Relaxed structures: FeB

In FeB, one Fe atom in 12 was replaced by Zr or Rh. All runs used one cell of 24 atoms, in which the atoms and the lattice relaxed.

Zr substituting for Fe in FeB (Cmcm), 1 in 12, spin-polarized, relaxed in PBEsol:
{"group": "Imm2", "cell": {"a": 5.898, "b": 8.728, "c": 7.602}, "sites": [["B", "2a", 0, 0, 0.34], ["B", "2b", 0, 0.5, 0.8064], ["B", "4c", 0.2434, 0.5, 0.9559], ["B", "4d", 0, 0.1749, 0.7962], ["B", "4d", 0, 0.3324, 0.2931], ["B", "8e", 0.2397, 0.3237, 0.4345], ["Fe", "2b", 0, 0.5, 0.5043], ["Fe", "4c", 0.244, 0, 0.7336], ["Fe", "4d", 0, 0.1699, 0.521], ["Fe", "4d", 0, 0.3307, 0.0155], ["Fe", "8e", 0.2471, 0.3402, 0.7372], ["Zr", "2a", 0, 0, 0.032]]}

Zr substituting for Fe in FeB (Cmcm), 1 in 12, spin-polarized, relaxed in HSE06 (doubtful):
{"group": "Imm2", "cell": {"a": 5.957, "b": 9.264, "c": 7.937}, "sites": [["B", "2a", 0, 0, 0.3308], ["B", "2b", 0, 0.5, 0.8185], ["B", "4c", 0.2474, 0.5, 0.9287], ["B", "4d", 0, 0.1713, 0.8132], ["B", "4d", 0, 0.3284, 0.3134], ["B", "8e", 0.2425, 0.3291, 0.4307], ["Fe", "2b", 0, 0.5, 0.5206], ["Fe", "4c", 0.2461, 0.5, 0.2213], ["Fe", "4d", 0, 0.1646, 0.5292], ["Fe", "4d", 0, 0.3345, 0.0263], ["Fe", "8e", 0.2425, 0.3295, 0.7283], ["Zr", "2a", 0, 0, 0.0303]]}

Rh substituting for Fe in FeB (Cmcm), 1 in 12, spin-polarized, relaxed in PBEsol:
{"group": "Imm2", "cell": {"a": 5.991, "b": 8.553, "c": 7.404}, "sites": [["B", "2a", 0, 0, 0.3085], ["B", "2b", 0, 0.5, 0.8058], ["B", "4c", 0.2482, 0.5, 0.9468], ["B", "4d", 0, 0.1678, 0.7965], ["B", "4d", 0, 0.33, 0.303], ["B", "8e", 0.2444, 0.3288, 0.4459], ["Fe", "2b", 0, 0.5, 0.516], ["Fe", "4c", 0.2417, 0.5, 0.2331], ["Fe", "4d", 0, 0.1635, 0.5137], ["Fe", "4d", 0, 0.3327, 0.0179], ["Fe", "8e", 0.241, 0.3312, 0.7364], ["Rh", "2a", 0, 0, 0.0182]]}

Rh substituting for Fe in FeB (Cmcm), 1 in 12, spin-polarized, relaxed in HSE06 (doubtful):
{"group": "Imm2", "cell": {"a": 5.92, "b": 9.044, "c": 7.757}, "sites": [["B", "2a", 0, 0, 0.3106], ["B", "2b", 0, 0.5, 0.8181], ["B", "4c", 0.2484, 0, 0.431], ["B", "4d", 0, 0.1657, 0.8112], ["B", "4d", 0, 0.3343, 0.3172], ["B", "8e", 0.2469, 0.3317, 0.4362], ["Fe", "2b", 0, 0.5, 0.5287], ["Fe", "4c", 0.2476, 0.5, 0.2218], ["Fe", "4d", 0, 0.1642, 0.5228], ["Fe", "4d", 0, 0.3332, 0.0278], ["Fe", "8e", 0.244, 0.3281, 0.7285], ["Rh", "2a", 0, 0, 0.02]]}
